Crystal record: Ti3NbO8 (P-4m2)

This crystal was derived from Hf3ZrO8 (P-4m2; itself made from HfO2 by substitution) by replacing Zr by Nb, then replacing Hf by Ti.

Method
PBEsol: plane-wave DFT (VASP), gave the structure
MACE-MPA-0: machine-learned potential, relaxed for itself

Computing times, on virtual CPUs of a shared server
Method | k-points | One run
PBEsol (VASP) | 9×9×3 | 4.3 min on 2 CPUs
SCAN (VASP) | 9×9×3 | 7 min on 4 CPUs
MACE-MPA-0 | n/a | under 1 s on 1 CPU
One run is the wall time to compute the 12-atom cell from scratch, at fixed geometry with those k-points, plus any analysis of its bands, orbitals and charges, which differs between methods.

A machine-learned potential finds that this structure, once disturbed, distorts and gains at least 136 meV per atom. PBEsol often misses the gap of magnetic compounds like this one. The spins were started parallel, and another order may lie lower.

Properties
Formation energy (eV/atom): PBEsol gives −2.918, MACE-MPA-0 gives −2.937
Spin moment per atom (μB): PBEsol gives 0.07
Volume per atom (Å³): PBEsol gives 9.85, MACE-MPA-0 gives 10.55

It has no band gap in PBEsol, and the states at the Fermi level are mainly Ti d and Nb d.

Stability
At 0 K, MACE-MPA-0 finds it unstable, with imaginary vibration at the zone centre (down to 85i cm⁻¹).

Structure
The crystal is tetragonal (P-4m2). Its primitive cell in extended XYZ format, in Å:
12
Lattice="3.4102 0 0 0 3.4102 0 0 0 10.1647" pbc="T T T"
O 0 1.705 0.885
O 1.705 0 1.636
O 1.705 0 9.28
O 0 1.705 8.529
O 0 1.705 5.991
O 1.705 0 6.724
O 1.705 0 4.174
O 0 1.705 3.44
Nb 1.705 1.705 5.082
Ti 1.705 1.705 0
Ti 0 0 7.705
Ti 0 0 2.459